Relaxed structures: Sn4GeTe5

In Sn4GeTe5, every Ge atom was replaced by Zn, Cd or Pb. Each began in the structure of Sn4GeTe5, and the atoms and the lattice relaxed within its symmetry.

Sn4GeTe5 (I4), relaxed in LDA (CP2K):
{"group": "I4", "cell": {"a": 9.776, "c": 6.227}, "sites": [["Ge", "2a", 0, 0, 0.4812], ["Sn", "8c", 0.0968, 0.3012, 0.0009], ["Te", "2a", 0, 0, 0.0335], ["Te", "8c", 0.0982, 0.2908, 0.5203]]}

Sn4ZnTe5 (I4), unstable to distortion according to a learned potential, relaxed in r2SCAN (our DFT code):
{"group": "I4", "cell": {"a": 9.846, "c": 6.418}, "sites": [["Sn", "8c", 0.0985, 0.299, 0.9995], ["Te", "2a", 0, 0, 0.0343], ["Te", "8c", 0.0952, 0.2783, 0.5293], ["Zn", "2a", 0, 0, 0.4496]]}

Sn4ZnTe5 (I4), unstable to distortion according to a learned potential, relaxed in HSE06 (our DFT code):
{"group": "I4", "cell": {"a": 9.839, "c": 6.407}, "sites": [["Sn", "8c", 0.099, 0.2985, 0], ["Te", "2a", 0, 0, 0.0329], ["Te", "8c", 0.0952, 0.2786, 0.5292], ["Zn", "2a", 0, 0, 0.4493]]}

Sn4ZnTe5 (I4), unstable to distortion according to a learned potential, relaxed in HISS (our DFT code):
{"group": "I4", "cell": {"a": 9.833, "c": 6.434}, "sites": [["Sn", "8c", 0.1016, 0.2968, 0.9942], ["Te", "2a", 0, 0, 0.0391], ["Te", "8c", 0.096, 0.2765, 0.533], ["Zn", "2a", 0, 0, 0.4512]]}

Sn4CdTe5 (I4/m), relaxed in HSE06 (our DFT code):
{"group": "I4/m", "cell": {"a": 9.949, "c": 6.316}, "sites": [["Cd", "2b", 0, 0, 0.5], ["Sn", "8h", 0.1003, 0.2982, 0], ["Te", "2a", 0, 0, 0], ["Te", "8h", 0.0963, 0.293, 0.5]]}

Sn4CdTe5 (I4/m), relaxed in HISS (our DFT code):
{"group": "I4/m", "cell": {"a": 9.929, "c": 6.306}, "sites": [["Cd", "2b", 0, 0, 0.5], ["Sn", "8h", 0.1013, 0.2977, 0], ["Te", "2a", 0, 0, 0], ["Te", "8h", 0.0963, 0.2926, 0.5]]}

Sn4PbTe5 (I4), relaxed in PBEsol (VASP):
{"group": "I4", "cell": {"a": 9.996, "c": 6.32}, "sites": [["Pb", "2a", 0, 0, 0.5098], ["Sn", "8c", 0.1019, 0.2995, 0.0094], ["Te", "2a", 0, 0, 0.0102], ["Te", "8c", 0.1006, 0.3048, 0.5103]]}

Sn4PbTe5 (I4), relaxed in r2SCAN (our DFT code):
{"group": "I4", "cell": {"a": 10.128, "c": 6.405}, "sites": [["Pb", "2a", 0, 0, 0.5095], ["Sn", "8c", 0.1011, 0.3001, 0.0092], ["Te", "2a", 0, 0, 0.0102], ["Te", "8c", 0.1007, 0.3047, 0.5106]]}

Sn4PbTe5 (I4), relaxed in HSE06 (our DFT code):
{"group": "I4", "cell": {"a": 10.105, "c": 6.393}, "sites": [["Pb", "2a", 0, 0, 0.5085], ["Sn", "8c", 0.1011, 0.3001, 0.0077], ["Te", "2a", 0, 0, 0.0107], ["Te", "8c", 0.1006, 0.3046, 0.5123]]}

Sn4PbTe5 (I4), relaxed in HISS (our DFT code):
{"group": "I4", "cell": {"a": 10.086, "c": 6.383}, "sites": [["Pb", "2a", 0, 0, 0.5083], ["Sn", "8c", 0.1006, 0.3003, 0.0075], ["Te", "2a", 0, 0, 0.0109], ["Te", "8c", 0.1005, 0.3045, 0.5125]]}

Sn4PbTe5 (I4), relaxed in LDA (CP2K):
{"group": "I4", "cell": {"a": 9.917, "c": 6.269}, "sites": [["Pb", "2a", 0, 0, 0.5103], ["Sn", "8c", 0.1015, 0.2996, 0.0105], ["Te", "2a", 0, 0, 0.0095], ["Te", "8c", 0.1005, 0.3035, 0.5094]]}
